Crystal record: Ag3V2CrO6 (C2/m)

The starting structure is that of Li3V2CrO6 (C2/m), with Li replaced by Ag.

Method
VASP relaxed the atoms and the lattice in PBE+U, with PBE PAW potentials (O, V_pv, Cr_pv, Ag), a 520 eV cutoff, Gaussian smearing of 0.05 eV, U = 3.25 eV on V d, U = 3.7 eV on Cr d and 8×3×2 k-points along the computed cell's own vectors. r2SCAN was run once at that geometry, with no U, from the same starting spins. Its potential for Cr has the 3p shell in the core. The spins are collinear and spin–orbit coupling is left out, so no moment has an orbital part. An atom's moment is the part within a sphere round it, so the atoms' moments needn't add up to the cell's. In a test, such moments on V to Ni lay typically 0.2 to 0.4 μB from measured ordered moments. In a test, a search of spin orders like the one below ended with antiparallel spins for three in four known antiferromagnets, and with parallel ones for seven in eight ferromagnets.

Computing times, on virtual CPUs of a shared server
Method | k-points | Work | Runs | Total CPU time
PBE+U (VASP) | 8×3×2 | 1 cell of 24 atoms, relaxed | 10 | 12 h
r2SCAN (VASP) | 8×3×2 | 1 cell of 24 atoms, fixed geometry | 1 | 74 min
A total includes any relaxation, mostly from another method's geometry, and further runs for band edges, spin states, other properties or references, whose cells and meshes can differ.

The atoms moved far, or the cell changed much in shape, as it relaxed. So its bonds may not be those of the starting structure. The PBE+U formation energy is against the pure elements, each relaxed by the same method but with no U on V or Cr. It includes the fitted corrections of Wang et al. (2021) that the Materials Project uses: −0.687 eV for each O, −1.700 eV for each V and −1.999 eV for each Cr. In a test on known compounds, such values lay typically 0.05 eV per atom from measured enthalpies, and over 0.18 in one case of ten. It doesn't show whether the crystal is stable against other compounds.

Structure
The crystal is monoclinic (C2/m). Its 24-atom cell in POSCAR format:
Ag3V2CrO6
1.0
0 3.0641 0
-2.8593 0 8.9962
9.3736 0 5.6569
O V Cr Ag
12 4 2 6
Direct
0 0.4814 0.3177
0.5 0.0186 0.1823
0.5 0.3137 0.149
0 0.1863 0.351
0 0.1445 0.9819
0.5 0.3555 0.5181
0.5 0.9814 0.8177
0 0.5186 0.6823
0 0.8137 0.649
0.5 0.6863 0.851
0.5 0.6445 0.4819
0 0.8555 0.0181
0.5 0.3335 0.3347
0 0.1665 0.1653
0 0.8335 0.8347
0.5 0.6665 0.6653
0.5 0 0
0 0.5 0.5
0.5 0.5 0
0.5 0.8319 0.3326
0 0.6681 0.1674
0 0 0.5
0 0.3319 0.8326
0.5 0.1681 0.6674

Spin moments in μB, in the same order of atoms:
PBE+U: −0.01 0.01 0.02 −0.02 −0.03 0.03 0.01 −0.01 −0.02 0.02 0.03 −0.03 1.87 −1.87 −1.87 1.87 2.94 −2.94 0.00 0.00 0.00 0.00 0.00 0.00
r2SCAN: −0.02 0.02 0.02 −0.02 −0.01 0.01 0.02 −0.02 −0.02 0.02 0.01 −0.01 1.79 −1.79 −1.79 1.79 2.87 −2.87 −0.01 0.00 0.00 0.01 0.00 0.00

Results
Property | Method and value
Net spin moment of the 24-atom cell | PBE+U gives 0.00 μB, r2SCAN gives 0.00 μB
Formation energy | PBE+U gives −1.743 eV/atom
Volume | PBE+U gives 12.83 Å³ per atom

In PBE+U the state given has antiparallel spins that cancel, and a gap at the computed k-points. Its spins started with sizes of 3 μB on V and 4 μB on Cr. The cell was doubled to hold this order. The crystal was first relaxed from a start with parallel spins, and two other patterns of signs were then tried at that geometry. The lower lay 3 meV per atom of Cr or V below the first state, so it was relaxed in its turn and is the one given. The first had parallel spins, with a net moment of 14.00 μB for this cell. So small a difference leaves the true order open. The relaxation kept the symmetry of the atoms and their starting spins. Any distortions of under 0.02 Å were then averaged out.